Computed properties of CaCo2Pb2 (I4/mmm)

CaCo2Pb2 was modelled from CaCo2Si2 (I4/mmm) by replacing Si by Pb.

We optimised the atoms and lattice with plane-wave r2SCAN in our DFT code, keeping the symmetry. For comparison we relaxed it with the hybrid HSE06 (our DFT code), PBEsol (our DFT code) and the hybrid HISS+SOC (our DFT code).

Computing times, on virtual CPUs of a shared AMD EPYC server
Method | k-points | One run
r2SCAN (our DFT code) | 10×10×10 | 50 s on 1 CPU
r2SCAN (VASP) | 10×10×10 | not given
PBEsol (our DFT code) | 10×10×10 | 32 s on 1 CPU
LAK (VASP) | 10×10×10 | not given
MS0 (VASP) | 10×10×10 | not given
HSE06 (our DFT code) | 8×8×8 | 39 s on 6 CPUs
HISS+SOC (our DFT code) | 8×8×8 | 3.8 min on 16 CPUs
PBEsol+DMFT (w2dynamics) | 10×10×10 | not given
One run is the wall time to compute the 5-atom cell from scratch, at fixed geometry with those k-points, plus any analysis of its bands, orbitals and charges, which differs between methods. DMFT's k-points and times are for primitive cells, which can have fewer atoms, and one run covers its bands and all the iterations of its loop.

The properties listed below are for a state with no moment on Co. HSE06 tends to make a metal's bands too wide and its moments too large, so a GGA is often nearer to measurement. HISS+SOC tends to make a metal's bands too wide and its moments too large, so a GGA is often nearer to measurement. HISS is a doubly range-separated hybrid on PBE, with exact exchange only at middle range. The density of states is a broadened average over interpolated bands, and can be 20% or more from the value at the Fermi level itself.

data_CaCo2Pb2
_symmetry_space_group_name_H-M 'I4/mmm'
_symmetry_Int_Tables_number 139
_cell_length_a 4.248
_cell_length_b 4.248
_cell_length_c 11.719
_cell_angle_alpha 90
_cell_angle_beta 90
_cell_angle_gamma 90
loop_
_atom_site_label
_atom_site_fract_x
_atom_site_fract_y
_atom_site_fract_z
Pb1 0 0 0.3684
Ca1 0 0 0
Co1 0 0.5 0.25

At 0 K, PBEsol finds no imaginary vibration at the zone centre, though local-orbital PBEsol in the program CP2K finds it unstable against strain. In r2SCAN it is unstable against its elements.

Property | r2SCAN | HSE06 | PBEsol | HISS+SOC
Formation energy (eV/atom) | 0.188 | 0.357 | 0.130 | n/a
Volume per atom (Å³) | 21.15 | 21.11 | 20.68 | 23.33
Bulk modulus (GPa) | 74 | 74 | 75 | n/a
Density of states at E_F (states/eV per atom) | 0.46 | 0.24 | 0.58 | 0.35
Shear modulus (GPa) | 27 | 31 | 23 | n/a
Debye temperature from elasticity (K) | 211 | 225 | 193 | n/a
Highest phonon at Γ (cm⁻¹) | n/a | 233 | 224 | n/a

It has no band gap in r2SCAN, and the states at the Fermi level are mainly Co d. It has none in HSE06 or HISS+SOC either. Dynamical mean-field theory (PBEsol+DMFT in w2dynamics; U = 7.3 eV and J = 0.88 eV on Co d) describes the paramagnet at 600 K. Such results depend on U and J. The paramagnet is a Fermi liquid. It has a mass enhancement of 1.6 and no large unscreened d moment.